Relaxed structures: Mg6VCrO8

One point defect at a time was put into Mg6VCrO8: O vacancy (next to 2 Cr and 4 Mg); Mg vacancy (site 1 of 3). The perfect cell has 32 atoms. Its lattice was held, and the atoms relaxed.

Mg6VCrO8 (P4/mmm), spin-polarized, relaxed in r2SCAN:
{"group": "P4/mmm", "cell": {"a": 4.259, "c": 8.446}, "sites": [["Cr", "1c", 0.5, 0.5, 0], ["Mg", "1a", 0, 0, 0], ["Mg", "1b", 0, 0, 0.5], ["Mg", "4i", 0, 0.5, 0.2495], ["O", "2e", 0, 0.5, 0.5], ["O", "2f", 0, 0.5, 0], ["O", "2g", 0, 0, 0.2501], ["O", "2h", 0.5, 0.5, 0.2491], ["V", "1d", 0.5, 0.5, 0.5]]}

Mg6VCrO8 (P4/mmm), spin-polarized, relaxed in PBEsol:
{"group": "P4/mmm", "cell": {"a": 4.256, "c": 8.41}, "sites": [["Cr", "1c", 0.5, 0.5, 0], ["Mg", "1a", 0, 0, 0], ["Mg", "1b", 0, 0, 0.5], ["Mg", "4i", 0, 0.5, 0.2495], ["O", "2e", 0, 0.5, 0.5], ["O", "2f", 0, 0.5, 0], ["O", "2g", 0, 0, 0.2502], ["O", "2h", 0.5, 0.5, 0.2495], ["V", "1d", 0.5, 0.5, 0.5]]}

Mg6VCrO8 (P4/mmm), spin-polarized, relaxed in r2SCAN+rVV10:
{"group": "P4/mmm", "cell": {"a": 4.249, "c": 8.425}, "sites": [["Cr", "1c", 0.5, 0.5, 0], ["Mg", "1a", 0, 0, 0], ["Mg", "1b", 0, 0, 0.5], ["Mg", "4i", 0, 0.5, 0.2495], ["O", "2e", 0, 0.5, 0.5], ["O", "2f", 0, 0.5, 0], ["O", "2g", 0, 0, 0.2501], ["O", "2h", 0.5, 0.5, 0.2491], ["V", "1d", 0.5, 0.5, 0.5]]}

A neutral O vacancy (next to 2 Cr and 4 Mg) in Mg6VCrO8 (P4/mmm), 32-atom cell, spin-polarized, relaxed in r2SCAN:
{"group": "Fmmm", "cell": {"a": 8.518, "b": 8.518, "c": 16.891}, "sites": [["Cr", "8h", 0, 0.236, 0], ["Mg", "8d", 0.25, 0, 0.25], ["Mg", "8g", 0.2441, 0, 0.5], ["Mg", "8i", 0, 0, 0.1253], ["Mg", "8i", 0, 0, 0.3764], ["Mg", "16j", 0.25, 0.25, 0.1243], ["O", "4b", 0, 0, 0.5], ["O", "8e", 0.25, 0.25, 0], ["O", "8f", 0.25, 0.25, 0.25], ["O", "8i", 0, 0, 0.25], ["O", "16m", 0, 0.2487, 0.1236], ["O", "16n", 0.2484, 0, 0.3743], ["V", "8c", 0, 0.25, 0.25]]}

A neutral O vacancy (next to 2 Cr and 4 Mg) in Mg6VCrO8 (P4/mmm), 32-atom cell, spin-polarized, relaxed in PBEsol:
{"group": "Fmmm", "cell": {"a": 8.512, "b": 8.512, "c": 16.82}, "sites": [["Cr", "8h", 0, 0.2377, 0], ["Mg", "8d", 0.25, 0, 0.25], ["Mg", "8g", 0.2455, 0, 0.5], ["Mg", "8i", 0, 0, 0.1244], ["Mg", "8i", 0, 0, 0.3761], ["Mg", "16j", 0.25, 0.25, 0.1244], ["O", "4b", 0, 0, 0.5], ["O", "8e", 0.25, 0.25, 0], ["O", "8f", 0.25, 0.25, 0.25], ["O", "8i", 0, 0, 0.2496], ["O", "16m", 0, 0.249, 0.1241], ["O", "16n", 0.2482, 0, 0.3743], ["V", "8c", 0, 0.25, 0.25]]}

A neutral O vacancy (next to 2 Cr and 4 Mg) in Mg6VCrO8 (P4/mmm), 32-atom cell, spin-polarized, relaxed in r2SCAN+rVV10:
{"group": "Fmmm", "cell": {"a": 8.498, "b": 8.498, "c": 16.851}, "sites": [["Cr", "8h", 0, 0.236, 0], ["Mg", "8d", 0.25, 0, 0.25], ["Mg", "8g", 0.2444, 0, 0.5], ["Mg", "8i", 0, 0, 0.1252], ["Mg", "8i", 0, 0, 0.3763], ["Mg", "16j", 0.25, 0.25, 0.1244], ["O", "4b", 0, 0, 0.5], ["O", "8e", 0.25, 0.25, 0], ["O", "8f", 0.25, 0.25, 0.25], ["O", "8i", 0, 0, 0.25], ["O", "16m", 0, 0.2488, 0.1236], ["O", "16n", 0.2485, 0, 0.3743], ["V", "8c", 0, 0.25, 0.25]]}

A neutral Mg vacancy (site 1 of 3) in Mg6VCrO8 (P4/mmm), 32-atom cell, spin-polarized, relaxed in r2SCAN:
{"group": "I4/mmm", "cell": {"a": 6.023, "c": 16.891}, "sites": [["Cr", "4c", 0, 0.5, 0], ["Mg", "2b", 0, 0, 0.5], ["Mg", "4e", 0, 0, 0.2528], ["Mg", "16m", 0.2427, 0.2427, 0.1214], ["O", "4e", 0, 0, 0.1342], ["O", "4e", 0, 0, 0.3734], ["O", "8f", 0.25, 0.25, 0.25], ["O", "8g", 0, 0.5, 0.1205], ["O", "8h", 0.2379, 0.2379, 0.5], ["V", "4d", 0, 0.5, 0.25]]}

A neutral Mg vacancy (site 1 of 3) in Mg6VCrO8 (P4/mmm), 32-atom cell, spin-polarized, relaxed in PBEsol:
{"group": "I4/mmm", "cell": {"a": 6.019, "c": 16.82}, "sites": [["Cr", "4c", 0, 0.5, 0], ["Mg", "2b", 0, 0, 0.5], ["Mg", "4e", 0, 0, 0.2529], ["Mg", "16m", 0.2426, 0.2426, 0.1208], ["O", "4e", 0, 0, 0.1341], ["O", "4e", 0, 0, 0.3734], ["O", "8f", 0.25, 0.25, 0.25], ["O", "8g", 0, 0.5, 0.1226], ["O", "8h", 0.2383, 0.2383, 0.5], ["V", "4d", 0, 0.5, 0.25]]}

A neutral Mg vacancy (site 1 of 3) in Mg6VCrO8 (P4/mmm), 32-atom cell, spin-polarized, relaxed in r2SCAN+rVV10:
{"group": "I4/mmm", "cell": {"a": 6.009, "c": 16.851}, "sites": [["Cr", "4c", 0, 0.5, 0], ["Mg", "2b", 0, 0, 0.5], ["Mg", "4e", 0, 0, 0.2528], ["Mg", "16m", 0.2427, 0.2427, 0.1214], ["O", "4e", 0, 0, 0.134], ["O", "4e", 0, 0, 0.3735], ["O", "8f", 0.25, 0.25, 0.25], ["O", "8g", 0, 0.5, 0.1207], ["O", "8h", 0.2382, 0.2382, 0.5], ["V", "4d", 0, 0.5, 0.25]]}
